Relaxed structures: In2GaAlAs4

One point defect at a time was put into In2GaAlAs4: Ga-on-As antisite (next to 1 Al and 3 In); As vacancy (next to 1 Ga and 3 In); In vacancy (site 1 of 2). The perfect cell has 32 atoms. Its lattice was held, and the atoms relaxed.

In2GaAlAs4 (R3m), relaxed in LDA (CP2K):
{"group": "R3m", "cell": {"a": 4.127, "c": 40.5}, "sites": [["Al", "3a", 0, 0, 0.2502], ["As", "3a", 0, 0, 0.1903], ["As", "3a", 0, 0, 0.4352], ["As", "3a", 0, 0, 0.6901], ["As", "3a", 0, 0, 0.9349], ["Ga", "3a", 0, 0, 0.7501], ["In", "3a", 0, 0, 0.4997], ["In", "3a", 0, 0, 0.9996]]}

A neutral Ga-on-As antisite (next to 1 Al and 3 In) in In2GaAlAs4 (R3m), 32-atom cell, spin-polarized, relaxed in r2SCAN (VASP):
{"group": "R3m", "cell": {"a": 8.327, "c": 40.894}, "sites": [["Al", "3a", 0, 0, 0.2534], ["Al", "9b", 0.1668, 0.3336, 0.5836], ["As", "3a", 0, 0, 0.4353], ["As", "3a", 0, 0, 0.6904], ["As", "3a", 0, 0, 0.935], ["As", "9b", 0.0011, 0.5005, 0.4342], ["As", "9b", 0.167, 0.334, 0.0231], ["As", "9b", 0.1681, 0.3362, 0.5233], ["As", "9b", 0.1682, 0.3364, 0.269], ["Ga", "3a", 0, 0, 0.1943], ["Ga", "3a", 0, 0, 0.7496], ["Ga", "9b", 0.1671, 0.3343, 0.0828], ["In", "3a", 0, 0, 0.5001], ["In", "3a", 0, 0, 0.9997], ["In", "9b", 0.1678, 0.3357, 0.3333], ["In", "9b", 0.1709, 0.3418, 0.8315]]}

A neutral Ga-on-As antisite (next to 1 Al and 3 In) in In2GaAlAs4 (R3m), 32-atom cell, spin-polarized, relaxed in PBEsol (VASP):
{"group": "R3m", "cell": {"a": 8.316, "c": 40.8}, "sites": [["Al", "3a", 0, 0, 0.2538], ["Al", "9b", 0.167, 0.3339, 0.5835], ["As", "3a", 0, 0, 0.4354], ["As", "3a", 0, 0, 0.6905], ["As", "3a", 0, 0, 0.9351], ["As", "9b", 0.0008, 0.5004, 0.434], ["As", "9b", 0.1671, 0.3341, 0.0231], ["As", "9b", 0.1683, 0.3366, 0.269], ["As", "9b", 0.1684, 0.3368, 0.5231], ["Ga", "3a", 0, 0, 0.1944], ["Ga", "3a", 0, 0, 0.7498], ["Ga", "9b", 0.1673, 0.3346, 0.0829], ["In", "3a", 0, 0, 0.5002], ["In", "3a", 0, 0, 0.9998], ["In", "9b", 0.1679, 0.3359, 0.3333], ["In", "9b", 0.1714, 0.3427, 0.8314]]}

A neutral Ga-on-As antisite (next to 1 Al and 3 In) in In2GaAlAs4 (R3m), 32-atom cell, spin-polarized, relaxed in LDA (CP2K):
{"group": "R3m", "cell": {"a": 8.254, "c": 40.5}, "sites": [["Al", "3a", 0, 0, 0.7466], ["Al", "9b", 0.0004, 0.5002, 0.7497], ["As", "3a", 0, 0, 0.065], ["As", "3a", 0, 0, 0.3095], ["As", "3a", 0, 0, 0.5646], ["As", "9b", 0.0007, 0.5004, 0.3102], ["As", "9b", 0.0028, 0.5014, 0.0644], ["As", "9b", 0.0034, 0.5017, 0.8101], ["As", "9b", 0.1671, 0.3341, 0.8992], ["Ga", "3a", 0, 0, 0.2501], ["Ga", "3a", 0, 0, 0.8058], ["Ga", "9b", 0.0012, 0.5006, 0.2504], ["In", "3a", 0, 0, 0.0003], ["In", "3a", 0, 0, 0.4998], ["In", "9b", 0.0024, 0.5012, 0.0001], ["In", "9b", 0.0096, 0.5048, 0.5019]]}

A neutral As vacancy (next to 1 Ga and 3 In) in In2GaAlAs4 (R3m), 32-atom cell, spin-polarized, relaxed in r2SCAN (VASP):
{"group": "R3m", "cell": {"a": 8.327, "c": 40.894}, "sites": [["Al", "3a", 0, 0, 0.7526], ["Al", "9b", 0.1671, 0.3342, 0.0833], ["As", "3a", 0, 0, 0.4354], ["As", "3a", 0, 0, 0.6915], ["As", "3a", 0, 0, 0.9349], ["As", "9b", 0.1668, 0.3336, 0.0232], ["As", "9b", 0.1686, 0.3373, 0.7687], ["As", "9b", 0.1697, 0.3394, 0.2675], ["As", "9b", 0.1712, 0.3424, 0.5213], ["Ga", "3a", 0, 0, 0.2589], ["Ga", "9b", 0.1696, 0.3393, 0.5808], ["In", "3a", 0, 0, 0.5012], ["In", "3a", 0, 0, 0.9995], ["In", "9b", 0.1675, 0.335, 0.3331], ["In", "9b", 0.191, 0.3821, 0.8343]]}

A neutral As vacancy (next to 1 Ga and 3 In) in In2GaAlAs4 (R3m), 32-atom cell, spin-polarized, relaxed in PBEsol (VASP):
{"group": "R3m", "cell": {"a": 8.316, "c": 40.8}, "sites": [["Al", "3a", 0, 0, 0.7525], ["Al", "9b", 0.1674, 0.3348, 0.0834], ["As", "3a", 0, 0, 0.4359], ["As", "3a", 0, 0, 0.6911], ["As", "3a", 0, 0, 0.9351], ["As", "9b", 0.1671, 0.3342, 0.023], ["As", "9b", 0.1687, 0.3374, 0.7688], ["As", "9b", 0.1698, 0.3395, 0.2672], ["As", "9b", 0.1716, 0.3432, 0.5216], ["Ga", "3a", 0, 0, 0.257], ["Ga", "9b", 0.1693, 0.3386, 0.5813], ["In", "3a", 0, 0, 0.5016], ["In", "3a", 0, 0, 0.9996], ["In", "9b", 0.1674, 0.3348, 0.3327], ["In", "9b", 0.1891, 0.3782, 0.8344]]}

A neutral As vacancy (next to 1 Ga and 3 In) in In2GaAlAs4 (R3m), 32-atom cell, spin-polarized, relaxed in LDA (CP2K) (doubtful):
{"group": "R3m", "cell": {"a": 8.254, "c": 40.5}, "sites": [["Al", "3a", 0, 0, 0.2473], ["Al", "9b", 0.0015, 0.5008, 0.25], ["As", "3a", 0, 0, 0.0649], ["As", "3a", 0, 0, 0.3087], ["As", "3a", 0, 0, 0.5642], ["As", "9b", 0.0008, 0.5004, 0.3102], ["As", "9b", 0.0043, 0.5022, 0.5645], ["As", "9b", 0.0061, 0.503, 0.0661], ["As", "9b", 0.0099, 0.505, 0.8118], ["Ga", "3a", 0, 0, 0.7437], ["Ga", "9b", 0.0049, 0.5025, 0.752], ["In", "3a", 0, 0, 0.0004], ["In", "3a", 0, 0, 0.4985], ["In", "9b", 0.0015, 0.5008, 0.0007], ["In", "9b", 0.0455, 0.5227, 0.4989]]}

A neutral In vacancy (site 1 of 2) in In2GaAlAs4 (R3m), 32-atom cell, relaxed in r2SCAN (VASP):
{"group": "R3m", "cell": {"a": 8.327, "c": 40.894}, "sites": [["Al", "3a", 0, 0, 0.251], ["Al", "9b", 0.1684, 0.3369, 0.5852], ["As", "3a", 0, 0, 0.1908], ["As", "3a", 0, 0, 0.4332], ["As", "3a", 0, 0, 0.6898], ["As", "3a", 0, 0, 0.9364], ["As", "9b", 0.0008, 0.5004, 0.191], ["As", "9b", 0.0396, 0.5198, 0.6879], ["As", "9b", 0.1667, 0.3333, 0.2692], ["As", "9b", 0.1669, 0.3339, 0.7684], ["Ga", "3a", 0, 0, 0.7497], ["Ga", "9b", 0.0033, 0.5017, 0.7475], ["In", "3a", 0, 0, 0.4985], ["In", "9b", 0.0004, 0.5002, 0.4997], ["In", "9b", 0.0091, 0.5045, 0.0013]]}

A neutral In vacancy (site 1 of 2) in In2GaAlAs4 (R3m), 32-atom cell, relaxed in PBEsol (VASP):
{"group": "R3m", "cell": {"a": 8.316, "c": 40.8}, "sites": [["Al", "3a", 0, 0, 0.2514], ["Al", "9b", 0.17, 0.3401, 0.5857], ["As", "3a", 0, 0, 0.1908], ["As", "3a", 0, 0, 0.4326], ["As", "3a", 0, 0, 0.6896], ["As", "3a", 0, 0, 0.9397], ["As", "9b", 0.0011, 0.5006, 0.1911], ["As", "9b", 0.0509, 0.5255, 0.687], ["As", "9b", 0.1669, 0.3337, 0.2695], ["As", "9b", 0.1671, 0.3343, 0.7682], ["Ga", "3a", 0, 0, 0.7496], ["Ga", "9b", 0.0038, 0.5019, 0.7468], ["In", "3a", 0, 0, 0.498], ["In", "9b", 0.0007, 0.5004, 0.4995], ["In", "9b", 0.0126, 0.5063, 0.0017]]}

A neutral In vacancy (site 1 of 2) in In2GaAlAs4 (R3m), 32-atom cell, relaxed in LDA (CP2K):
{"group": "R3m", "cell": {"a": 8.254, "c": 40.5}, "sites": [["Al", "3a", 0, 0, 0.7486], ["Al", "9b", 0.007, 0.5035, 0.7475], ["As", "3a", 0, 0, 0.06], ["As", "3a", 0, 0, 0.3104], ["As", "3a", 0, 0, 0.5675], ["As", "3a", 0, 0, 0.8092], ["As", "9b", 0.0003, 0.5002, 0.0639], ["As", "9b", 0.0011, 0.5005, 0.5652], ["As", "9b", 0.1672, 0.3344, 0.1421], ["As", "9b", 0.1932, 0.3863, 0.6465], ["Ga", "3a", 0, 0, 0.2504], ["Ga", "9b", 0.1686, 0.3372, 0.5866], ["In", "3a", 0, 0, 0.502], ["In", "9b", 0.1671, 0.3341, 0.8338], ["In", "9b", 0.1732, 0.3464, 0.3317]]}
